Relaxed structures: Sr2NiSi3

In Sr2NiSi3, every Sr atom was replaced by Ba or La. Each began in the structure of Sr2NiSi3, and the atoms and the lattice relaxed within its symmetry.

Sr2NiSi3 (Pmm2), relaxed in LDA (VASP):
{"group": "Pmm2", "cell": {"a": 3.898, "b": 4.591, "c": 7.06}, "sites": [["Ni", "1b", 0, 0.5, 0.3292], ["Si", "1b", 0, 0.5, 0.6464], ["Si", "1d", 0.5, 0.5, 0.176], ["Si", "1d", 0.5, 0.5, 0.8388], ["Sr", "1a", 0, 0, 0.0018], ["Sr", "1c", 0.5, 0, 0.4909]]}

Sr2NiSi3 (Pmm2), relaxed in MS-PBEl (VASP):
{"group": "Pmm2", "cell": {"a": 3.953, "b": 4.753, "c": 7.192}, "sites": [["Ni", "1b", 0, 0.5, 0.3294], ["Si", "1b", 0, 0.5, 0.6485], ["Si", "1d", 0.5, 0.5, 0.1736], ["Si", "1d", 0.5, 0.5, 0.8388], ["Sr", "1a", 0, 0, 0.0022], ["Sr", "1c", 0.5, 0, 0.4906]]}

Sr2NiSi3 (Pmm2), relaxed in WC (SIESTA):
{"group": "Pmm2", "cell": {"a": 3.955, "b": 4.634, "c": 7.122}, "sites": [["Ni", "1b", 0, 0.5, 0.3282], ["Si", "1b", 0, 0.5, 0.6459], ["Si", "1d", 0.5, 0.5, 0.1761], ["Si", "1d", 0.5, 0.5, 0.8386], ["Sr", "1a", 0, 0, 0.0026], ["Sr", "1c", 0.5, 0, 0.4916]]}

Ba2NiSi3 (Pmm2), relaxed in PBEsol (our DFT code):
{"group": "Pmm2", "cell": {"a": 3.964, "b": 4.999, "c": 7.197}, "sites": [["Ba", "1a", 0, 0, 0.9987], ["Ba", "1c", 0.5, 0, 0.4923], ["Ni", "1b", 0, 0.5, 0.3301], ["Si", "1b", 0, 0.5, 0.6491], ["Si", "1d", 0.5, 0.5, 0.1742], ["Si", "1d", 0.5, 0.5, 0.8387]]}

Ba2NiSi3 (Pmm2), relaxed in LDA (VASP):
{"group": "Pmm2", "cell": {"a": 3.931, "b": 4.957, "c": 7.148}, "sites": [["Ba", "1a", 0, 0, 0.9995], ["Ba", "1c", 0.5, 0, 0.4912], ["Ni", "1b", 0, 0.5, 0.3304], ["Si", "1b", 0, 0.5, 0.6488], ["Si", "1d", 0.5, 0.5, 0.1743], ["Si", "1d", 0.5, 0.5, 0.8388]]}

Ba2NiSi3 (Pmm2), relaxed in MS-PBEl (VASP):
{"group": "Pmm2", "cell": {"a": 3.994, "b": 5.092, "c": 7.3}, "sites": [["Ba", "1a", 0, 0, 0.9985], ["Ba", "1c", 0.5, 0, 0.491], ["Ni", "1b", 0, 0.5, 0.3313], ["Si", "1b", 0, 0.5, 0.6515], ["Si", "1d", 0.5, 0.5, 0.172], ["Si", "1d", 0.5, 0.5, 0.8388]]}

Ba2NiSi3 (Pmm2), relaxed in r2SCAN+rVV10 (our DFT code):
{"group": "Pmm2", "cell": {"a": 3.983, "b": 5.071, "c": 7.235}, "sites": [["Ba", "1a", 0, 0, 0.9984], ["Ba", "1c", 0.5, 0, 0.4924], ["Ni", "1b", 0, 0.5, 0.33], ["Si", "1b", 0, 0.5, 0.6495], ["Si", "1d", 0.5, 0.5, 0.1742], ["Si", "1d", 0.5, 0.5, 0.8386]]}

Ba2NiSi3 (Pmm2), relaxed in HSE06 (our DFT code):
{"group": "Pmm2", "cell": {"a": 3.941, "b": 5.076, "c": 7.328}, "sites": [["Ba", "1a", 0, 0, 0.9956], ["Ba", "1c", 0.5, 0, 0.4897], ["Ni", "1b", 0, 0.5, 0.3341], ["Si", "1b", 0, 0.5, 0.6528], ["Si", "1d", 0.5, 0.5, 0.1708], ["Si", "1d", 0.5, 0.5, 0.8401]]}

Ba2NiSi3 (Pmm2), relaxed in WC (SIESTA):
{"group": "Pmm2", "cell": {"a": 4.005, "b": 4.983, "c": 7.217}, "sites": [["Ba", "1a", 0, 0, 0.0002], ["Ba", "1c", 0.5, 0, 0.4929], ["Ni", "1b", 0, 0.5, 0.3287], ["Si", "1b", 0, 0.5, 0.648], ["Si", "1d", 0.5, 0.5, 0.175], ["Si", "1d", 0.5, 0.5, 0.8383]]}

La2NiSi3 (Pmm2), relaxed in r2SCAN (our DFT code):
{"group": "Pmm2", "cell": {"a": 4.09, "b": 4.394, "c": 7.028}, "sites": [["La", "1a", 0, 0, 0.9984], ["La", "1c", 0.5, 0, 0.4974], ["Ni", "1b", 0, 0.5, 0.3252], ["Si", "1b", 0, 0.5, 0.6478], ["Si", "1d", 0.5, 0.5, 0.1785], ["Si", "1d", 0.5, 0.5, 0.8358]]}

La2NiSi3 (Pmm2), relaxed in PBEsol (our DFT code):
{"group": "Pmm2", "cell": {"a": 4.062, "b": 4.297, "c": 6.991}, "sites": [["La", "1a", 0, 0, 0.9982], ["La", "1c", 0.5, 0, 0.4972], ["Ni", "1b", 0, 0.5, 0.3252], ["Si", "1b", 0, 0.5, 0.6489], ["Si", "1d", 0.5, 0.5, 0.1779], ["Si", "1d", 0.5, 0.5, 0.8356]]}

La2NiSi3 (Pmm2), relaxed in LDA (VASP):
{"group": "Pmm2", "cell": {"a": 4.036, "b": 4.27, "c": 6.952}, "sites": [["La", "1a", 0, 0, 0.999], ["La", "1c", 0.5, 0, 0.4967], ["Ni", "1b", 0, 0.5, 0.3252], ["Si", "1b", 0, 0.5, 0.6486], ["Si", "1d", 0.5, 0.5, 0.178], ["Si", "1d", 0.5, 0.5, 0.8356]]}

La2NiSi3 (Pmm2), relaxed in MS-PBEl (VASP):
{"group": "Pmm2", "cell": {"a": 4.076, "b": 4.362, "c": 7.037}, "sites": [["La", "1a", 0, 0, 0.9988], ["La", "1c", 0.5, 0, 0.4964], ["Ni", "1b", 0, 0.5, 0.3257], ["Si", "1b", 0, 0.5, 0.6496], ["Si", "1d", 0.5, 0.5, 0.1769], ["Si", "1d", 0.5, 0.5, 0.8358]]}

La2NiSi3 (Pmm2), relaxed in r2SCAN+rVV10 (our DFT code):
{"group": "Pmm2", "cell": {"a": 4.08, "b": 4.374, "c": 7.014}, "sites": [["La", "1a", 0, 0, 0.9986], ["La", "1c", 0.5, 0, 0.4972], ["Ni", "1b", 0, 0.5, 0.3252], ["Si", "1b", 0, 0.5, 0.6481], ["Si", "1d", 0.5, 0.5, 0.1783], ["Si", "1d", 0.5, 0.5, 0.8357]]}

La2NiSi3 (Pmm2), relaxed in HSE06 (our DFT code):
{"group": "Pmm2", "cell": {"a": 4.09, "b": 4.346, "c": 7.022}, "sites": [["La", "1a", 0, 0, 0.9971], ["La", "1c", 0.5, 0, 0.498], ["Ni", "1b", 0, 0.5, 0.3255], ["Si", "1b", 0, 0.5, 0.6482], ["Si", "1d", 0.5, 0.5, 0.1782], ["Si", "1d", 0.5, 0.5, 0.8361]]}

La2NiSi3 (Pmm2), relaxed in WC (SIESTA):
{"group": "Pmm2", "cell": {"a": 4.079, "b": 4.306, "c": 7.016}, "sites": [["La", "1a", 0, 0, 0.9988], ["La", "1c", 0.5, 0, 0.4969], ["Ni", "1b", 0, 0.5, 0.325], ["Si", "1b", 0, 0.5, 0.6488], ["Si", "1d", 0.5, 0.5, 0.178], ["Si", "1d", 0.5, 0.5, 0.8355]]}

La2NiSi3 (Pmm2), held on the lattice of Sr2NiSi3, relaxed in r2SCAN (our DFT code):
{"group": "Pmm2", "cell": {"a": 3.947, "b": 4.716, "c": 7.144}, "sites": [["La", "1a", 0, 0, 0.9932], ["La", "1c", 0.5, 0, 0.4974], ["Ni", "1b", 0, 0.5, 0.3295], ["Si", "1b", 0, 0.5, 0.6458], ["Si", "1d", 0.5, 0.5, 0.1779], ["Si", "1d", 0.5, 0.5, 0.8393]]}

La2NiSi3 (Pmm2), held on the lattice of Sr2NiSi3, relaxed in PBEsol (our DFT code):
{"group": "Pmm2", "cell": {"a": 3.927, "b": 4.639, "c": 7.104}, "sites": [["La", "1a", 0, 0, 0.9932], ["La", "1c", 0.5, 0, 0.4976], ["Ni", "1b", 0, 0.5, 0.3295], ["Si", "1b", 0, 0.5, 0.6462], ["Si", "1d", 0.5, 0.5, 0.1775], ["Si", "1d", 0.5, 0.5, 0.8392]]}

La2NiSi3 (Pmm2), held on the lattice of Sr2NiSi3, relaxed in LDA (VASP):
{"group": "Pmm2", "cell": {"a": 3.899, "b": 4.591, "c": 7.06}, "sites": [["La", "1a", 0, 0, 0.9937], ["La", "1c", 0.5, 0, 0.4969], ["Ni", "1b", 0, 0.5, 0.3297], ["Si", "1b", 0, 0.5, 0.6462], ["Si", "1d", 0.5, 0.5, 0.1776], ["Si", "1d", 0.5, 0.5, 0.8391]]}

La2NiSi3 (Pmm2), held on the lattice of Sr2NiSi3, relaxed in MS-PBEl (VASP):
{"group": "Pmm2", "cell": {"a": 3.953, "b": 4.754, "c": 7.192}, "sites": [["La", "1a", 0, 0, 0.994], ["La", "1c", 0.5, 0, 0.4969], ["Ni", "1b", 0, 0.5, 0.3297], ["Si", "1b", 0, 0.5, 0.6471], ["Si", "1d", 0.5, 0.5, 0.1761], ["Si", "1d", 0.5, 0.5, 0.8393]]}

La2NiSi3 (Pmm2), held on the lattice of Sr2NiSi3, relaxed in r2SCAN+rVV10 (our DFT code):
{"group": "Pmm2", "cell": {"a": 3.939, "b": 4.69, "c": 7.127}, "sites": [["La", "1a", 0, 0, 0.9935], ["La", "1c", 0.5, 0, 0.4971], ["Ni", "1b", 0, 0.5, 0.3295], ["Si", "1b", 0, 0.5, 0.646], ["Si", "1d", 0.5, 0.5, 0.1777], ["Si", "1d", 0.5, 0.5, 0.8392]]}

La2NiSi3 (Pmm2), held on the lattice of Sr2NiSi3, relaxed in HSE06 (our DFT code):
{"group": "Pmm2", "cell": {"a": 3.894, "b": 4.721, "c": 7.205}, "sites": [["La", "1a", 0, 0, 0.9906], ["La", "1c", 0.5, 0, 0.4986], ["Ni", "1b", 0, 0.5, 0.3313], ["Si", "1b", 0, 0.5, 0.6457], ["Si", "1d", 0.5, 0.5, 0.1766], ["Si", "1d", 0.5, 0.5, 0.8404]]}

La2NiSi3 (Pmm2), held on the lattice of Sr2NiSi3, relaxed in WC (SIESTA):
{"group": "Pmm2", "cell": {"a": 3.956, "b": 4.633, "c": 7.122}, "sites": [["La", "1a", 0, 0, 0.9952], ["La", "1c", 0.5, 0, 0.496], ["Ni", "1b", 0, 0.5, 0.329], ["Si", "1b", 0, 0.5, 0.6459], ["Si", "1d", 0.5, 0.5, 0.178], ["Si", "1d", 0.5, 0.5, 0.839]]}
